Crystal record: Ta5NbTe8 (Pm)

This crystal was derived from Nb3Te4 (P63/m) by replacing 83.3% of the Nb by Ta in an ordered pattern.

The geometry is from r2SCAN (VASP, 450 eV cutoff) under symmetry constraints. Values from PBEsol (GPAW) and the machine-learned potential PET-OMat-S follow a separate relaxation.

Computing times, on virtual CPUs of a shared Intel Xeon server
Method | k-points | One run
r2SCAN (VASP) | 3×3×8 | not given
r2SCAN (GPAW) | 3×3×8 | 14 min on 8 CPUs
PBEsol (GPAW) | 3×3×8 | 2.1 min on 6 CPUs
OFR2 (VASP) | 3×3×8 | not given
PET-OMat-S | n/a | under 1 s on 1 CPU
PBEsol+DMFT (w2dynamics) | 10×4×4 | not given
One run is the wall time to compute the 14-atom cell from scratch, at fixed geometry with those k-points, plus any analysis of its bands, orbitals and charges, which differs between methods. DMFT's k-points and times are for primitive cells, which can have fewer atoms, and one run covers its bands and all the iterations of its loop.

The density of states is a broadened average over interpolated bands, and can be 20% or more from the value at the Fermi level itself.

The crystal is monoclinic (Pm). Its primitive cell in POSCAR format:
Ta5NbTe8
1.0
10.7925 -0.0092 0
-5.4042 9.3548 0
0 0 3.6408
Ta Nb Te
5 1 8
Direct
0.9028 0.5122 0.75
0.0977 0.4886 0.25
0.4869 0.3894 0.75
0.6097 0.0978 0.75
0.3902 0.9024 0.25
0.513 0.6108 0.25
0.333 0.6669 0.75
0.6664 0.333 0.25
0.7289 0.6604 0.75
0.2709 0.3367 0.25
0.6639 0.9352 0.25
0.3364 0.0658 0.75
0.9342 0.2709 0.75
0.066 0.7298 0.25

Method | Formation energy (eV/atom) | Volume per atom (Å³) | Bulk modulus (GPa) | Density of states within 0.4 eV of E_F (states/eV per atom)
r2SCAN | −0.380 | 26.24 | n/a | 0.38
PBEsol | −0.353 | 25.01 | n/a | 0.39
PET-OMat-S | −0.326 | 26.41 | 61 | n/a

It has no band gap in r2SCAN, and the states at the Fermi level are mainly Ta d. Dynamical mean-field theory (PBEsol+DMFT in w2dynamics; U = 3 eV and J = 0.48 eV on Nb d; a static U of 2 eV on Te p) describes the paramagnet at 600 K. Such results depend on U and J, and some true Mott insulators stay metals. The paramagnet is a Fermi liquid. It has a mass enhancement of 1.0 and no large unscreened d moment.

At 0 K, PET-OMat-S finds no imaginary vibration in a supercell of 56 atoms.